Relaxed structures: Pb4SeS3

One point defect at a time was put into Pb4SeS3: Se-on-S antisite; Se vacancy. The perfect cell has 32 atoms. Its lattice was held, and the atoms relaxed.

A neutral Se-on-S antisite in Pb4SeS3 (Pm-3m), 32-atom cell, relaxed in PBEsol (VASP):
{"group": "I4/mmm", "cell": {"a": 11.923, "c": 11.923}, "sites": [["Pb", "4d", 0, 0.5, 0.25], ["Pb", "4e", 0, 0, 0.2462], ["Pb", "8f", 0.25, 0.25, 0.25], ["Pb", "8i", 0, 0.25, 0], ["Pb", "8j", 0, 0.254, 0.5], ["S", "2a", 0, 0, 0], ["S", "4c", 0, 0.5, 0], ["S", "16n", 0, 0.2503, 0.2497], ["Se", "2b", 0, 0, 0.5], ["Se", "8h", 0.2499, 0.2499, 0]]}

A neutral Se vacancy in Pb4SeS3 (Pm-3m), 32-atom cell, relaxed in PBEsol (VASP):
{"group": "Im-3m", "cell": {"a": 11.923}, "sites": [["Pb", "8c", 0.25, 0.25, 0.25], ["Pb", "12d", 0, 0.25, 0.5], ["Pb", "12e", 0, 0, 0.2404], ["S", "24h", 0, 0.2493, 0.2493], ["Se", "6b", 0, 0, 0.5]]}
